Relaxed structures: NbW3S5Te3

One point defect at a time was put into NbW3S5Te3: W-on-Te antisite (site 1 of 3); Te vacancy (site 3 of 3). The perfect cell has 36 atoms. Its lattice was held, and the atoms relaxed.

NbW3S5Te3 (P3m1), relaxed in r2SCAN+rVV10:
{"group": "P3m1", "cell": {"a": 3.34, "c": 26.051}, "sites": [["Nb", "1a", 0, 0, 0.1158], ["S", "1a", 0, 0, 0.3202], ["S", "1a", 0, 0, 0.4359], ["S", "1a", 0, 0, 0.8077], ["S", "1b", "1/3", "2/3", 0.0584], ["S", "1b", "1/3", "2/3", 0.6922], ["Te", "1a", 0, 0, 0.9371], ["Te", "1b", "1/3", "2/3", 0.1923], ["Te", "1b", "1/3", "2/3", 0.5627], ["W", "1a", 0, 0, 0.6358], ["W", "1b", "1/3", "2/3", 0.3781], ["W", "1b", "1/3", "2/3", 0.8637]]}

A neutral W-on-Te antisite (site 1 of 3) in NbW3S5Te3 (P3m1), 36-atom cell, relaxed in r2SCAN+rVV10:
{"group": "P31m", "cell": {"a": 5.784, "c": 26.051}, "sites": [["Nb", "1a", 0, 0, 0.8901], ["Nb", "2b", "1/3", "2/3", 0.8902], ["S", "1a", 0, 0, 0.1912], ["S", "1a", 0, 0, 0.5669], ["S", "1a", 0, 0, 0.6828], ["S", "2b", "1/3", "2/3", 0.1821], ["S", "2b", "1/3", "2/3", 0.5669], ["S", "2b", "1/3", "2/3", 0.6828], ["S", "3c", 0, 0.6663, 0.3062], ["S", "3c", 0, 0.6688, 0.9486], ["Te", "2b", "1/3", "2/3", 0.0546], ["Te", "3c", 0, 0.6662, 0.814], ["Te", "3c", 0, 0.6667, 0.4359], ["W", "1a", 0, 0, 0.056], ["W", "1a", 0, 0, 0.3628], ["W", "2b", "1/3", "2/3", 0.3629], ["W", "3c", 0, 0.6667, 0.6248], ["W", "3c", 0, 0.6967, 0.1276]]}

A neutral W-on-Te antisite (site 1 of 3) in NbW3S5Te3 (P3m1), 36-atom cell, relaxed in rVV10:
{"group": "P31m", "cell": {"a": 5.868, "c": 26.129}, "sites": [["Nb", "1a", 0, 0, 0.8884], ["Nb", "2b", "1/3", "2/3", 0.8889], ["S", "1a", 0, 0, 0.1938], ["S", "1a", 0, 0, 0.5657], ["S", "1a", 0, 0, 0.6828], ["S", "2b", "1/3", "2/3", 0.1847], ["S", "2b", "1/3", "2/3", 0.5657], ["S", "2b", "1/3", "2/3", 0.6828], ["S", "3c", 0, 0.6663, 0.306], ["S", "3c", 0, 0.669, 0.9474], ["Te", "2b", "1/3", "2/3", 0.055], ["Te", "3c", 0, 0.6659, 0.8113], ["Te", "3c", 0, 0.6667, 0.4375], ["W", "1a", 0, 0, 0.0577], ["W", "1a", 0, 0, 0.3632], ["W", "2b", "1/3", "2/3", 0.3632], ["W", "3c", 0, 0.6667, 0.6242], ["W", "3c", 0, 0.6958, 0.1296]]}

A neutral Te vacancy (site 3 of 3) in NbW3S5Te3 (P3m1), 36-atom cell, relaxed in r2SCAN+rVV10:
{"group": "P31m", "cell": {"a": 5.784, "c": 26.051}, "sites": [["Nb", "3c", 0, 0.3648, 0.8845], ["S", "1a", 0, 0, 0.3085], ["S", "1a", 0, 0, 0.9251], ["S", "2b", "1/3", "2/3", 0.3085], ["S", "2b", "1/3", "2/3", 0.9453], ["S", "3c", 0, 0.3328, 0.6798], ["S", "3c", 0, 0.3335, 0.5642], ["S", "3c", 0, 0.3339, 0.1932], ["Te", "1a", 0, 0, 0.438], ["Te", "2b", "1/3", "2/3", 0.438], ["Te", "2b", "1/3", "2/3", 0.8053], ["Te", "3c", 0, 0.3322, 0.0638], ["W", "1a", 0, 0, 0.1374], ["W", "1a", 0, 0, 0.6218], ["W", "2b", "1/3", "2/3", 0.1369], ["W", "2b", "1/3", "2/3", 0.622], ["W", "3c", 0, 0.3333, 0.3649]]}

A neutral Te vacancy (site 3 of 3) in NbW3S5Te3 (P3m1), 36-atom cell, relaxed in rVV10:
{"group": "P31m", "cell": {"a": 5.868, "c": 26.129}, "sites": [["Nb", "3c", 0, 0.3647, 0.8839], ["S", "1a", 0, 0, 0.3081], ["S", "1a", 0, 0, 0.9243], ["S", "2b", "1/3", "2/3", 0.3081], ["S", "2b", "1/3", "2/3", 0.9452], ["S", "3c", 0, 0.3328, 0.6807], ["S", "3c", 0, 0.3334, 0.5639], ["S", "3c", 0, 0.3339, 0.194], ["Te", "1a", 0, 0, 0.4392], ["Te", "2b", "1/3", "2/3", 0.4392], ["Te", "2b", "1/3", "2/3", 0.8037], ["Te", "3c", 0, 0.3323, 0.0629], ["W", "1a", 0, 0, 0.1376], ["W", "1a", 0, 0, 0.6222], ["W", "2b", "1/3", "2/3", 0.1372], ["W", "2b", "1/3", "2/3", 0.6223], ["W", "3c", 0, 0.3333, 0.365]]}
